Relaxed structures: Hf2NbPd9

One point defect at a time was put into Hf2NbPd9: Nb-on-Pd antisite (site 2 of 4); Hf vacancy. The perfect cell has 24 atoms. Its lattice was held, and the atoms relaxed.

Hf2NbPd9 (P4/mmm), relaxed in r2SCAN:
{"group": "P4/mmm", "cell": {"a": 3.963, "c": 11.951}, "sites": [["Hf", "2g", 0, 0, 0.3324], ["Nb", "1a", 0, 0, 0], ["Pd", "1c", 0.5, 0.5, 0], ["Pd", "2e", 0, 0.5, 0.5], ["Pd", "2h", 0.5, 0.5, 0.3325], ["Pd", "4i", 0, 0.5, 0.1651]]}

Hf2NbPd9 (P4/mmm), relaxed in PBEsol:
{"group": "P4/mmm", "cell": {"a": 3.938, "c": 11.867}, "sites": [["Hf", "2g", 0, 0, 0.3324], ["Nb", "1a", 0, 0, 0], ["Pd", "1c", 0.5, 0.5, 0], ["Pd", "2e", 0, 0.5, 0.5], ["Pd", "2h", 0.5, 0.5, 0.3322], ["Pd", "4i", 0, 0.5, 0.1645]]}

Hf2NbPd9 (P4/mmm), relaxed in r2SCAN+SOC:
{"group": "P4/mmm", "cell": {"a": 3.962, "c": 11.947}, "sites": [["Hf", "2g", 0, 0, 0.3324], ["Nb", "1a", 0, 0, 0], ["Pd", "1c", 0.5, 0.5, 0], ["Pd", "2e", 0, 0.5, 0.5], ["Pd", "2h", 0.5, 0.5, 0.3324], ["Pd", "4i", 0, 0.5, 0.165]]}

A neutral Nb-on-Pd antisite (site 2 of 4) in Hf2NbPd9 (P4/mmm), 24-atom cell, relaxed in r2SCAN:
{"group": "Fmmm", "cell": {"a": 7.925, "b": 7.925, "c": 23.902}, "sites": [["Hf", "16n", 0.2445, 0, 0.4168], ["Nb", "4a", 0, 0, 0], ["Nb", "8d", 0.25, 0, 0.25], ["Pd", "4b", 0, 0, 0.5], ["Pd", "8c", 0, 0.25, 0.25], ["Pd", "8e", 0.25, 0.25, 0], ["Pd", "8i", 0, 0, 0.1691], ["Pd", "8i", 0, 0, 0.3301], ["Pd", "16j", 0.25, 0.25, 0.17], ["Pd", "16m", 0, 0.2481, 0.0865]]}

A neutral Nb-on-Pd antisite (site 2 of 4) in Hf2NbPd9 (P4/mmm), 24-atom cell, relaxed in PBEsol:
{"group": "Fmmm", "cell": {"a": 7.877, "b": 7.877, "c": 23.734}, "sites": [["Hf", "16n", 0.2448, 0, 0.4166], ["Nb", "4a", 0, 0, 0], ["Nb", "8d", 0.25, 0, 0.25], ["Pd", "4b", 0, 0, 0.5], ["Pd", "8c", 0, 0.25, 0.25], ["Pd", "8e", 0.25, 0.25, 0], ["Pd", "8i", 0, 0, 0.1692], ["Pd", "8i", 0, 0, 0.33], ["Pd", "16j", 0.25, 0.25, 0.17], ["Pd", "16m", 0, 0.2481, 0.0864]]}

A neutral Nb-on-Pd antisite (site 2 of 4) in Hf2NbPd9 (P4/mmm), 24-atom cell, relaxed in r2SCAN+SOC:
{"group": "Fmmm", "cell": {"a": 7.925, "b": 7.925, "c": 23.894}, "sites": [["Hf", "16n", 0.2443, 0, 0.4167], ["Nb", "4a", 0, 0, 0], ["Nb", "8d", 0.25, 0, 0.25], ["Pd", "4b", 0, 0, 0.5], ["Pd", "8c", 0, 0.25, 0.25], ["Pd", "8e", 0.25, 0.25, 0], ["Pd", "8i", 0, 0, 0.1691], ["Pd", "8i", 0, 0, 0.3301], ["Pd", "16j", 0.25, 0.25, 0.1699], ["Pd", "16m", 0, 0.248, 0.0864]]}

A neutral Hf vacancy in Hf2NbPd9 (P4/mmm), 24-atom cell, relaxed in r2SCAN:
{"group": "I4mm", "cell": {"a": 5.604, "c": 23.902}, "sites": [["Hf", "2a", 0, 0, 0.3318], ["Hf", "2a", 0, 0, 0.6681], ["Hf", "2a", 0, 0, 0.8265], ["Nb", "2a", 0, 0, 0.0017], ["Nb", "2a", 0, 0, 0.5059], ["Pd", "4b", 0, 0.5, 0.1655], ["Pd", "4b", 0, 0.5, 0.3349], ["Pd", "4b", 0, 0.5, 0.4999], ["Pd", "8c", 0.2474, 0.2474, 0.2493], ["Pd", "8c", 0.249, 0.249, 0.0815], ["Pd", "8c", 0.2498, 0.2498, 0.919]]}

A neutral Hf vacancy in Hf2NbPd9 (P4/mmm), 24-atom cell, relaxed in PBEsol:
{"group": "I4mm", "cell": {"a": 5.57, "c": 23.734}, "sites": [["Hf", "2a", 0, 0, 0.3317], ["Hf", "2a", 0, 0, 0.6679], ["Hf", "2a", 0, 0, 0.8271], ["Nb", "2a", 0, 0, 0.0018], ["Nb", "2a", 0, 0, 0.5055], ["Pd", "4b", 0, 0.5, 0], ["Pd", "4b", 0, 0.5, 0.1655], ["Pd", "4b", 0, 0.5, 0.3348], ["Pd", "8c", 0.2474, 0.2474, 0.2492], ["Pd", "8c", 0.2488, 0.2488, 0.0816], ["Pd", "8c", 0.2498, 0.2498, 0.9191]]}

A neutral Hf vacancy in Hf2NbPd9 (P4/mmm), 24-atom cell, relaxed in r2SCAN+SOC:
{"group": "I4mm", "cell": {"a": 5.604, "c": 23.894}, "sites": [["Hf", "2a", 0, 0, 0.3318], ["Hf", "2a", 0, 0, 0.6681], ["Hf", "2a", 0, 0, 0.8265], ["Nb", "2a", 0, 0, 0.0016], ["Nb", "2a", 0, 0, 0.5059], ["Pd", "4b", 0, 0.5, 0.1655], ["Pd", "4b", 0, 0.5, 0.3349], ["Pd", "4b", 0, 0.5, 0.4999], ["Pd", "8c", 0.2475, 0.2475, 0.2493], ["Pd", "8c", 0.2491, 0.2491, 0.0815], ["Pd", "8c", 0.2498, 0.2498, 0.919]]}
